Relaxed structures: Cd2SSe

Hydrostatic pressure was applied to Cd2SSe. The atoms and the lattice relaxed at each pressure.

Cd2SSe (P4/mmm), at 2 GPa, relaxed in LDA (Quantum ESPRESSO):
{"group": "P4/mmm", "cell": {"a": 3.835, "c": 5.433}, "sites": [["Cd", "1a", 0, 0, 0], ["Cd", "1d", 0.5, 0.5, 0.5], ["S", "1b", 0, 0, 0.5], ["Se", "1c", 0.5, 0.5, 0]]}

Cd2SSe (P4/mmm), at 4 GPa, relaxed in LDA (Quantum ESPRESSO):
{"group": "P4/mmm", "cell": {"a": 3.809, "c": 5.396}, "sites": [["Cd", "1a", 0, 0, 0], ["Cd", "1d", 0.5, 0.5, 0.5], ["S", "1b", 0, 0, 0.5], ["Se", "1c", 0.5, 0.5, 0]]}

Cd2SSe (P4/mmm), at 6 GPa, relaxed in LDA (Quantum ESPRESSO):
{"group": "P4/mmm", "cell": {"a": 3.785, "c": 5.363}, "sites": [["Cd", "1a", 0, 0, 0], ["Cd", "1d", 0.5, 0.5, 0.5], ["S", "1b", 0, 0, 0.5], ["Se", "1c", 0.5, 0.5, 0]]}

Cd2SSe (P4/mmm), at 8 GPa, relaxed in LDA (Quantum ESPRESSO):
{"group": "P4/mmm", "cell": {"a": 3.764, "c": 5.333}, "sites": [["Cd", "1a", 0, 0, 0], ["Cd", "1d", 0.5, 0.5, 0.5], ["S", "1b", 0, 0, 0.5], ["Se", "1c", 0.5, 0.5, 0]]}
